Relaxed structures: C11H15AuCl2N2O2

In C11H15AuCl2N2O2, every Au atom was replaced by Cu or Ag. Each began in the structure of C11H15AuCl2N2O2, and the atoms and the lattice relaxed within its symmetry.

C11H15AuCl2N2O2 (P1), relaxed in r2SCAN+D3(BJ):
33
Lattice="5.7881 0.0447 -0.0769 1.8954 5.9683 0.0649 1.7878 1.8078 9.4547" pbc="T T T"
C 3.254 2.588 0.064
C 2.143 1.805 0.302
Cl 5.856 4.838 0.711
H 3.686 3.126 0.898
N 6.199 0.981 1.606
C 1.545 1.657 1.658
O 2.085 2.187 2.632
H 6.35 6.477 2.614
C 5.484 0.702 2.856
H 1.944 4.542 2.901
H 4.209 5.489 3.075
H 5.46 2.849 3.166
C 7.898 5.372 3.566
C 5.394 1.94 3.774
H 3.447 1.992 3.901
C 3.596 5.338 3.963
H 3.864 4.369 4.387
O 4.189 1.915 4.523
H 6.212 1.959 4.492
H 6.028 4.957 4.58
H 3.856 6.107 4.692
C 7.091 5.003 4.805
H 7.418 4.024 5.164
H 7.231 5.728 5.607
H 5.336 3.692 6.218
H 3.364 2.326 6.772
C 4.963 3.705 7.23
Cl 3.219 6.876 7.367
C 3.85 2.935 7.52
H 6.426 5.073 8.02
C 5.562 4.453 8.231
N 3.355 2.917 8.762
Au 7.527 1.876 9.3

C11H15AuCl2N2O2 (P1), relaxed in r2SCAN+D3(BJ)-ATM:
33
Lattice="5.8083 0.0345 -0.0709 1.8913 5.9916 0.0565 1.8011 1.7958 9.4817" pbc="T T T"
C 3.262 2.585 0.064
C 2.152 1.801 0.305
Cl 5.875 4.85 0.712
H 3.694 3.121 0.9
N 6.231 0.967 1.618
C 1.556 1.656 1.663
O 2.095 2.181 2.641
H 6.37 6.488 2.617
C 5.509 0.688 2.865
H 1.943 4.561 2.902
H 4.212 5.508 3.08
H 5.483 2.836 3.171
C 7.919 5.382 3.572
C 5.415 1.928 3.781
H 3.468 1.991 3.905
C 3.597 5.356 3.968
H 3.865 4.386 4.39
O 4.209 1.912 4.529
H 6.23 1.945 4.503
H 6.045 4.969 4.583
H 3.857 6.124 4.698
C 7.108 5.016 4.81
H 7.435 4.037 5.172
H 7.247 5.743 5.61
H 5.349 3.685 6.246
H 3.378 2.317 6.802
C 4.977 3.693 7.258
Cl 3.233 6.887 7.391
C 3.865 2.923 7.552
H 6.443 5.062 8.049
C 5.579 4.442 8.258
N 3.372 2.902 8.795
Au 7.568 1.849 9.339

C11H15CuCl2N2O2 (P1), relaxed in r2SCAN+D3(BJ)-ATM:
33
Lattice="5.8052 -0.0487 -0.1506 1.8059 5.9066 0.0628 1.6401 1.8092 9.3371" pbc="T T T"
C 3.238 2.51 0.044
C 2.107 1.754 0.274
Cl 5.899 4.806 0.593
H 3.663 3.065 0.871
N 6.15 0.87 1.455
C 1.483 1.636 1.609
H 6.21 6.315 2.482
O 1.992 2.17 2.601
C 5.438 0.609 2.704
H 1.784 4.485 2.89
H 5.382 2.769 2.968
H 4.06 5.429 3.021
C 7.767 5.242 3.456
C 5.335 1.875 3.6
H 3.395 1.966 3.766
C 3.45 5.297 3.916
H 6.169 1.91 4.299
O 4.15 1.854 4.368
H 3.717 4.333 4.352
H 5.904 4.877 4.509
H 3.723 6.073 4.634
C 6.972 4.914 4.713
H 7.292 3.94 5.092
H 7.137 5.654 5.497
H 5.209 3.506 6.117
H 3.203 2.21 6.675
C 4.821 3.562 7.122
C 3.684 2.826 7.418
Cl 3.056 6.862 7.406
H 6.305 4.925 7.891
C 5.424 4.33 8.105
N 3.16 2.847 8.647
Cu 7.419 1.819 9.121

C11H15AgCl2N2O2 (P1), relaxed in r2SCAN+D3(BJ)-ATM:
33
Lattice="5.8079 0.0511 -0.111 1.9081 5.9912 0.0989 1.7393 1.8888 9.459" pbc="T T T"
C 3.265 2.596 0.083
C 2.14 1.824 0.3
Cl 5.858 4.867 0.717
H 3.688 3.134 0.922
N 6.193 1.029 1.57
C 1.526 1.688 1.65
O 2.05 2.218 2.635
H 6.356 6.532 2.607
C 5.481 0.734 2.808
H 1.937 4.596 2.92
H 5.427 2.883 3.12
H 4.203 5.542 3.103
C 7.911 5.43 3.555
C 5.376 1.977 3.733
H 3.434 2.037 3.888
C 3.589 5.392 3.991
H 6.207 1.996 4.438
H 3.86 4.425 4.418
O 4.187 1.941 4.496
H 6.037 5.016 4.568
H 3.847 6.162 4.721
C 7.102 5.051 4.788
H 7.421 4.065 5.134
H 7.253 5.765 5.6
H 5.36 3.759 6.255
H 3.358 2.414 6.781
C 4.964 3.78 7.258
Cl 3.199 6.971 7.385
C 3.836 3.023 7.535
H 6.425 5.141 8.071
C 5.552 4.53 8.266
N 3.316 3.02 8.764
Ag 7.479 1.97 9.26

C11H15CuCl2N2O2 (P1), held on the lattice of C11H15AuCl2N2O2, relaxed in r2SCAN+D3(BJ):
33
Lattice="5.7926 0.0471 -0.0836 1.8994 5.9655 0.0736 1.7787 1.8248 9.4493" pbc="T T T"
C 3.25 2.556 0.075
C 2.129 1.781 0.303
Cl 6.033 4.932 0.682
H 3.681 3.096 0.909
N 6.182 0.949 1.553
C 1.519 1.633 1.642
O 2.025 2.162 2.637
H 6.34 6.434 2.589
C 5.472 0.681 2.803
H 1.944 4.521 2.942
H 5.396 2.841 3.06
H 4.215 5.49 3.073
C 7.908 5.38 3.571
C 5.354 1.949 3.695
H 3.413 2.016 3.849
C 3.603 5.357 3.966
H 6.184 1.992 4.4
H 3.877 4.399 4.411
O 4.166 1.922 4.457
H 6.05 5.025 4.637
H 3.863 6.142 4.679
C 7.119 5.051 4.833
H 7.434 4.073 5.207
H 7.297 5.788 5.619
H 5.317 3.659 6.235
H 3.335 2.32 6.79
C 4.943 3.68 7.247
C 3.821 2.922 7.542
Cl 3.302 6.99 7.522
H 6.425 5.04 8.027
C 5.555 4.429 8.241
N 3.315 2.906 8.779
Cu 7.574 1.943 9.314

C11H15CuCl2N2O2 (P1), held on the lattice of C11H15AuCl2N2O2, relaxed in r2SCAN+D3(BJ)-ATM:
33
Lattice="5.8142 0.0397 -0.0786 1.8987 5.9904 0.0685 1.7917 1.8197 9.4739" pbc="T T T"
C 3.259 2.553 0.08
C 2.138 1.779 0.308
Cl 6.059 4.953 0.687
H 3.691 3.091 0.915
N 6.212 0.94 1.563
C 1.528 1.631 1.648
O 2.037 2.16 2.642
H 6.367 6.452 2.592
C 5.499 0.675 2.811
H 1.941 4.545 2.944
H 5.429 2.833 3.068
H 4.214 5.513 3.077
C 7.929 5.398 3.576
C 5.38 1.943 3.703
H 3.439 2.013 3.852
C 3.602 5.379 3.969
H 6.208 1.987 4.411
H 3.875 4.421 4.413
O 4.19 1.919 4.462
H 6.067 5.043 4.639
H 3.864 6.163 4.683
C 7.136 5.071 4.836
H 7.451 4.096 5.214
H 7.312 5.81 5.619
H 5.334 3.657 6.263
H 3.351 2.319 6.819
C 4.962 3.676 7.275
C 3.839 2.919 7.571
Cl 3.323 7.012 7.551
H 6.447 5.031 8.057
C 5.576 4.422 8.27
N 3.335 2.9 8.81
Cu 7.617 1.93 9.351
